Crystal record: Hf2Cr3Ir (P63/mmc)

The starting structure is a calculated one, made by putting other elements into a structure from the Materials Project or the Crystallography Open Database and relaxing it with the learned potential PET-OMat.

r2SCAN: meta-GGA DFT (our DFT code), gave the structure
PBEsol: plane-wave DFT (our DFT code), relaxed for itself
PET-OMat-S: machine-learned potential, relaxed for itself
HSE06: hybrid DFT (our DFT code), relaxed for itself

Computing times, on virtual CPUs of a shared AMD EPYC server
Method | k-points | One run
r2SCAN (our DFT code) | 8×8×4 | 60 s on 1 CPU
r2SCAN (VASP) | 8×8×4 | not given
PBEsol (our DFT code) | 8×8×4 | 41 s on 1 CPU
TM (VASP) | 8×8×4 | not given
r2SCAN (our DFT code, second run) | 8×8×4 | 35 s on 1 CPU
HSE06 (our DFT code) | 8×8×4 | 44 s on 12 CPUs
PET-OMat-S | n/a | under 1 s on 1 CPU
One run is the wall time to compute the 12-atom cell from scratch, at fixed geometry with those k-points, plus any analysis of its bands, orbitals and charges, which differs between methods.

The properties listed below are for a state with no moment on Cr. HSE06 tends to make a metal's bands too wide and its moments too large, so a GGA is often nearer to measurement. The density of states is a broadened average over interpolated bands, and can be 20% or more from the value at the Fermi level itself. The k-mesh alone can make changes of about 3% in the density of states, so its trend here is hardly resolved.

The crystal is hexagonal (P63/mmc). Its primitive cell in fractional coordinates:
a, b, c = 4.934, 4.934, 8.538 Å; α, β, γ = 90°, 90°, 120°
Cr 0.8233 0.6467 0.25
Cr 0.1767 0.3533 0.75
Cr 0.1767 0.8233 0.75
Cr 0.8233 0.1767 0.25
Cr 0.3533 0.1767 0.25
Cr 0.6467 0.8233 0.75
Hf 0.3333 0.6667 0.0634
Hf 0.6667 0.3333 0.9366
Hf 0.6667 0.3333 0.5634
Hf 0.3333 0.6667 0.4366
Ir 0 0 0
Ir 0 0 0.5

Property | Method and value
Formation energy (eV/atom) | r2SCAN gives −0.250, PBEsol gives −0.373, PET-OMat-S gives −0.399, HSE06 gives 0.187
Bulk modulus (GPa) | PBEsol gives 228, PET-OMat-S gives 193, HSE06 gives 221
Density of states within 0.4 eV of E_F (states/eV per atom) | r2SCAN gives 0.88, PBEsol gives 0.93, HSE06 gives 0.67
Shear modulus (GPa) | PBEsol gives 83, PET-OMat-S gives 63, HSE06 gives 57

At 0 K, PBEsol finds no imaginary vibration at the zone centre.